Crystal record: CuAg3Bi2O6 (Pc)

CuAg3Bi2O6 was modelled from Ag2BiO3 (Pc) by replacing 25% of the Ag by Cu in an ordered pattern.

How was it computed?
Structure relaxed by PBEsol in our DFT code. Relaxed separately: the hybrid HSE06 (our DFT code) and the machine-learned potential SevenNet-0.

Computing times, on virtual CPUs of a shared AMD EPYC server
Method | k-points | One run
PBEsol (our DFT code) | 6×5×3 | 2.1 min on 2 CPUs
r2SCAN (our DFT code) | 6×5×3 | 2.6 min on 2 CPUs
HSE06 (our DFT code) | 6×5×3 | 1.9 min on 12 CPUs
HSE06 (VASP) | 3×3×2 | not given
SevenNet-0 | n/a | under 1 s on 1 CPU
One run is the wall time to compute the 24-atom cell from scratch, at fixed geometry with those k-points, plus any analysis of its bands, orbitals and charges, which differs between methods.

Spin-orbit coupling is left out of the properties listed below, though the crystal holds Bi.

Where are the atoms?
The crystal is monoclinic, Pc (No. 7), with a = 5.969 Å, b = 6.026 Å, c = 11.081 Å, β = 118.3°. Its sites are O 2a (0.596, 0.064, 0.3202), 2a (0.309, 0.405, 0.1641), 2a (0.001, 0.015, 0.2127), 2a (0.536, 0.517, 0.4624), 2a (0.358, 0.070, 0.5241), 2a (0.962, 0.443, 0.2990); Ag 2a (0.968, 0.016, 0.4976), 2a (0.928, 0.522, 0.4966), 2a (0.464, 0.732, 0.2430); Cu 2a (0.989, 0.731, 0.2613); Bi 2a (0.307, 0.248, 0.3462), 2a (0.609, 0.227, 0.1334).

What is known of its stability?
At 0 K, r2SCAN in our DFT code finds no imaginary vibration at the zone centre, though SevenNet-0 finds it unstable, with imaginary vibration at the zone centre (down to 46i cm⁻¹).

What does the calculation predict?
Property | PBEsol | HSE06 | SevenNet-0
Band gap (eV) | 0.53 | 2.04 | n/a
Formation energy (eV/atom) | −0.609 | −0.531 | −0.642
Volume per atom (Å³) | 14.62 | 14.81 | 15.55
Bulk modulus (GPa) | 97 | n/a | n/a
Harmonic-mean electron mass (m_e) | n/a | 1.688 | n/a
Shear modulus (GPa) | 21 | n/a | n/a

In PBEsol the gap is indirect; the valence edge is mainly O p and Ag d.